CdIrNiPb (F-43m)

CdIrNiPb was built from MgRhNiIn (F-43m) by replacing Mg by Cd, then replacing In by Pb, then replacing Rh by Ir.

r2SCAN: meta-GGA DFT (our DFT code), gave the structure
HSE06: hybrid DFT (our DFT code), relaxed for itself
RPA@r2SCAN: random-phase approximation (VASP), at the r2SCAN geometry

Computing times, on virtual CPUs of a shared AMD EPYC server
Method | k-points | One run
r2SCAN (our DFT code) | 10×10×10 | 34 s on 1 CPU
LAK (VASP) | 10×10×10 | not given
r2SCAN-L (VASP) | 10×10×10 | not given
HSE06 (our DFT code) | 8×8×8 | 47 s on 4 CPUs
RPA@r2SCAN (VASP) | n/a | not given
PBEsol+DMFT (w2dynamics) | 16×16×16 | not given
One run is the wall time to compute the 4-atom cell from scratch, at fixed geometry with those k-points, plus any analysis of its bands, orbitals and charges, which differs between methods. The RPA's time for a cell covers about twenty starts of its program, on the primitive cell and several k-meshes, which count as one run. DMFT's k-points and times are for primitive cells, which can have fewer atoms, and one run covers its bands and all the iterations of its loop.

A machine-learned potential finds that this structure, once disturbed, distorts and gains at least 18 meV per atom. The properties listed below are for a state with no moment on Ni. The RPA's numerical error is about 5 meV per atom in a crystal with a clear gap and 15 in one without, or at times three times that, so it doesn't resolve smaller differences. Its formation energies count from magnetic elements whose own energies can be 0.1 to 0.2 eV per atom off. HSE06 tends to make a metal's bands too wide and its moments too large, so a GGA is often nearer to measurement. The density of states is a broadened average over interpolated bands, and can be 20% or more from the value at the Fermi level itself.

The crystal is cubic (F-43m). Its primitive cell in POSCAR format:
CdIrNiPb
1.0
0 3.233 3.233
3.233 0 3.233
3.233 3.233 0
Cd Ni Ir Pb
1 1 1 1
Direct
0 0 0
0.75 0.75 0.75
0.25 0.25 0.25
0.5 0.5 0.5

At 0 K, r2SCAN finds no imaginary vibration at the zone centre, though PBEsol in our DFT code finds it unstable against strain. In r2SCAN it is unstable against its elements.

Property | Method and value
Formation energy (eV/atom) | r2SCAN gives 0.285, HSE06 gives 0.211, RPA@r2SCAN gives 0.228
Volume per atom (Å³) | r2SCAN gives 16.90, HSE06 gives 16.75
Density of states at E_F (states/eV per atom) | r2SCAN gives 0.75, HSE06 gives 0.51
Highest phonon at Γ (cm⁻¹) | r2SCAN gives 151, HSE06 gives 154

It has no band gap in r2SCAN, and the states at the Fermi level are mainly Ni d and Ir d. It has none in HSE06 either. LAK in the program VASP disagrees on the volume per atom, giving 18.16 Å³. Dynamical mean-field theory (PBEsol+DMFT in w2dynamics; U = 8.5 eV and J = 0.93 eV on Ni d) describes the paramagnet at 600 K. Such results depend on U and J. The paramagnet is a Fermi liquid. It has a mass enhancement of 1.3 and no large unscreened d moment.